Ni2RuAl4 (R3m)

This crystal was derived from Ni2CuAl4 (R3m; itself made from Al by substitution) by replacing Cu by Ru.

Method
r2SCAN: meta-GGA DFT (our DFT code), gave the structure
HSE06: hybrid DFT (our DFT code), relaxed for itself
MACE-MPA-0: machine-learned potential, relaxed for itself
BEEF-vdW: plane-wave DFT (VASP), relaxed for itself

Computing times, on virtual CPUs of a shared AMD EPYC server
Method | k-points | One run
r2SCAN (our DFT code) | 15×15×15 | 2.1 min on 2 CPUs
BEEF-vdW (VASP) | 15×15×15 | not given
r2SCAN+rVV10 (our DFT code) | 15×15×15 | 2.9 min on 1 CPU
HSE06 (our DFT code) | 12×12×12 | 1.7 min on 16 CPUs
MACE-MPA-0 | n/a | under 1 s on 1 CPU
One run is the wall time to compute the 7-atom cell from scratch, at fixed geometry with those k-points, plus any analysis of its bands, orbitals and charges, which differs between methods.

The properties listed below are for a state with no moment on Ni. HSE06 tends to make a metal's bands too wide and its moments too large, so a GGA is often nearer to measurement. BEEF-vdW is a GGA with nonlocal correlation for dispersion forces, fitted with surface chemistry in mind. The density of states is a broadened average over interpolated bands, and can be 20% or more from the value at the Fermi level itself.

Structure
The crystal is trigonal, R3m (No. 160, hexagonal axes), with a = 2.761 Å, c = 42.804 Å. Its sites are Al 3a (0, 0, 0.9963), 3a (0, 0, 0.7174), 3a (0, 0, 0.8549), 3a (0, 0, 0.5761); Ni 3a (0, 0, 0.4274), 3a (0, 0, 0.2861); Ru 3a (0, 0, 0.1418).

Properties
Method | Formation energy (eV/atom) | Volume per atom (Å³) | Bulk modulus (GPa) | Density of states at E_F (states/eV per atom)
r2SCAN | −0.203 | 13.45 | n/a | 0.65
HSE06 | −0.220 | 13.49 | n/a | 0.40
MACE-MPA-0 | −0.221 | 13.78 | 131 | n/a
BEEF-vdW | −0.218 | 13.88 | n/a | 0.72

It has no band gap in r2SCAN, and the states at the Fermi level are mainly Ru d and Ni d. It has none in HSE06 either.

Stability
At 0 K, MACE-MPA-0 finds no imaginary vibration in a supercell of 28 atoms.